Trigonal In2Bi2Te3 from first principles

This crystal was derived from Al2Bi2Te3 (R-3m; itself made from Bi4Te3 by substitution) by replacing Al by In.

Method
The geometry is from PBE+D3(BJ) (VASP, 450 eV cutoff) under symmetry constraints.

Computing times, on virtual CPUs of a shared server
Method | k-points | One run
PBE+D3(BJ) (VASP) | 11×11×11 | 2.8 min on 12 CPUs
One run is the wall time to compute the 7-atom cell from scratch, at fixed geometry with those k-points, plus any analysis of its bands, orbitals and charges, which differs between methods.

The density of states is a broadened average over interpolated bands, and can be 20% or more from the value at the Fermi level itself.

Structure
The crystal is trigonal (R-3m). Its primitive cell in fractional coordinates:
a, b, c = 4.325, 4.325, 13.734 Å; α, β, γ = 90°, 99.06°, 60°
In 0.4257 0.2871 0.1386
In 0.5743 0.7129 0.8614
Te 0 0 0
Te 0.8364 0.5818 0.2547
Te 0.1636 0.4182 0.7453
Bi 0.7096 0.1452 0.5645
Bi 0.2904 0.8548 0.4355

Properties
Method | Formation energy (eV/atom) | Volume per atom (Å³) | Density of states at E_F (states/eV per atom)
PBE+D3(BJ) | −0.198 | 31.25 | 0.38

It has no band gap in PBE+D3(BJ), and the states at the Fermi level are mainly Te p and Bi p.